Rb2CaMgSb2 (Ima2)

This crystal was derived from Rb2CaMgBi2 (P-4m2) by replacing Bi by Sb, then rearranging the Mg and Ca atoms into a pattern of space group Ima2.

Method
VASP relaxed the cell in HSE06, with PBE PAW potentials (Mg, Ca_sv, Rb_sv, Sb_GW), a 450 eV cutoff, Gaussian smearing of 0.02 eV, 25% exact exchange screened at 0.2 1/Å, and energies, forces and stresses corrected to twice the k-points along each axis by r2SCAN's change. A copy was also relaxed with r2SCAN (VASP).

Computing times, on virtual CPUs of a shared Intel Xeon server
Method | k-points | One run
HSE06 (VASP) | 2×2×2 | 16 min on 16 CPUs
r2SCAN (VASP) | 3×3×3 | 4.6 min on 8 CPUs
PBE0 (VASP) | 2×2×2 | 9.2 min on 16 CPUs
One run is the wall time to compute the 24-atom cell from scratch, at fixed geometry with those k-points, plus any analysis of its bands, orbitals and charges, which differs between methods. Semilocal runs correct the energies, forces and stresses of HSE06 (VASP) for a coarse k-mesh, and a single run's time leaves them out.

Spin-orbit coupling is left out of the properties listed below, though the crystal holds Sb. The HSE06 k-mesh is coarse, which can put its gap about 0.05 eV off.

Properties
Band gap (eV): HSE06 gives 1.87, r2SCAN gives 1.76
Formation energy (eV/atom): HSE06 gives −0.778, r2SCAN gives −0.853
Volume per atom (Å³): HSE06 gives 37.68, r2SCAN gives 37.68

In HSE06 the gap is indirect. N12 typically makes a semiconductor's gap 0.9 eV too narrow. N12 in the program VASP disagrees on the band gap, giving 1.03 eV. PBE0 typically makes a semiconductor's gap 0.5 eV too wide. The hybrid PBE0 in the program VASP disagrees on the band gap, giving 2.48 eV.

Stability
At 0 K, the machine-learned potential PET-MAD-S 1.6 finds no imaginary vibration at the zone centre. In HSE06 another ordering, of space group P-4m2, lies 3 meV/atom lower.

Structure
The crystal is orthorhombic, Ima2 (No. 46), with a = 10.293 Å, b = 10.317 Å, c = 17.033 Å. Its sites are Mg 4a (0, 0, 0.7489), 4b (1/4, 0.2511, 0.2503); Ca 4a (0, 0, 0.2495), 4b (1/4, 0.7432, 0.2503); Rb 4b (1/4, 0.4972, 0.0727), 4b (1/4, 0.0080, 0.0697), 8c (0.0050, 0.2505, 0.4284); Sb 4b (1/4, 0.0072, 0.3490), 4b (1/4, 0.4881, 0.3440), 8c (0.0097, 0.2602, 0.1544).